Relaxed structures: HfFe4Pt

In HfFe4Pt, one Hf atom in 4 was replaced by Ti, V or Ta. All runs used one cell of 24 atoms, in which the atoms and the lattice relaxed.

HfFe4Pt (F-43m), spin-polarized, relaxed in PBEsol (our DFT code):
{"group": "F-43m", "cell": {"a": 6.752}, "sites": [["Fe", "16e", 0.1254, 0.1254, 0.6254], ["Hf", "4a", 0, 0, 0], ["Pt", "4c", 0.25, 0.25, 0.25]]}

Ti substituting for Hf in HfFe4Pt (F-43m), 1 in 4, spin-polarized, relaxed in PBEsol (our DFT code) (doubtful):
{"group": "P-43m", "cell": {"a": 6.72}, "sites": [["Fe", "4e", 0.374, 0.374, 0.626], ["Fe", "12i", 0.1238, 0.1238, 0.6281], ["Hf", "3c", 0, 0.5, 0.5], ["Pt", "4e", 0.2483, 0.2483, 0.2483], ["Ti", "1a", 0, 0, 0]]}

Ti substituting for Hf in HfFe4Pt (F-43m), 1 in 4, spin-polarized, relaxed in r2SCAN (VASP) (doubtful):
{"group": "P-43m", "cell": {"a": 6.855}, "sites": [["Fe", "4e", 0.3745, 0.3745, 0.6255], ["Fe", "12i", 0.124, 0.124, 0.627], ["Hf", "3c", 0, 0.5, 0.5], ["Pt", "4e", 0.2487, 0.2487, 0.2487], ["Ti", "1a", 0, 0, 0]]}

V substituting for Hf in HfFe4Pt (F-43m), 1 in 4, spin-polarized, relaxed in PBEsol (our DFT code) (doubtful):
{"group": "P-43m", "cell": {"a": 6.701}, "sites": [["Fe", "4e", 0.3732, 0.3732, 0.6268], ["Fe", "12i", 0.122, 0.122, 0.6299], ["Hf", "3c", 0, 0.5, 0.5], ["Pt", "4e", 0.2476, 0.2476, 0.2476], ["V", "1a", 0, 0, 0]]}

V substituting for Hf in HfFe4Pt (F-43m), 1 in 4, spin-polarized, relaxed in r2SCAN (VASP) (doubtful):
{"group": "P-43m", "cell": {"a": 6.845}, "sites": [["Fe", "4e", 0.3739, 0.3739, 0.6261], ["Fe", "12i", 0.1238, 0.1238, 0.6276], ["Hf", "3c", 0, 0.5, 0.5], ["Pt", "4e", 0.2473, 0.2473, 0.2473], ["V", "1a", 0, 0, 0]]}

Ta substituting for Hf in HfFe4Pt (F-43m), 1 in 4, spin-polarized, relaxed in PBEsol (our DFT code):
{"group": "P-43m", "cell": {"a": 6.724}, "sites": [["Fe", "4e", 0.3739, 0.3739, 0.6261], ["Fe", "12i", 0.1236, 0.1236, 0.6279], ["Hf", "3c", 0, 0.5, 0.5], ["Pt", "4e", 0.2492, 0.2492, 0.2492], ["Ta", "1a", 0, 0, 0]]}

Ta substituting for Hf in HfFe4Pt (F-43m), 1 in 4, spin-polarized, relaxed in r2SCAN (VASP) (doubtful):
{"group": "P-43m", "cell": {"a": 6.851}, "sites": [["Fe", "4e", 0.3744, 0.3744, 0.6256], ["Fe", "12i", 0.1242, 0.1242, 0.6272], ["Hf", "3c", 0, 0.5, 0.5], ["Pt", "4e", 0.2492, 0.2492, 0.2492], ["Ta", "1a", 0, 0, 0]]}
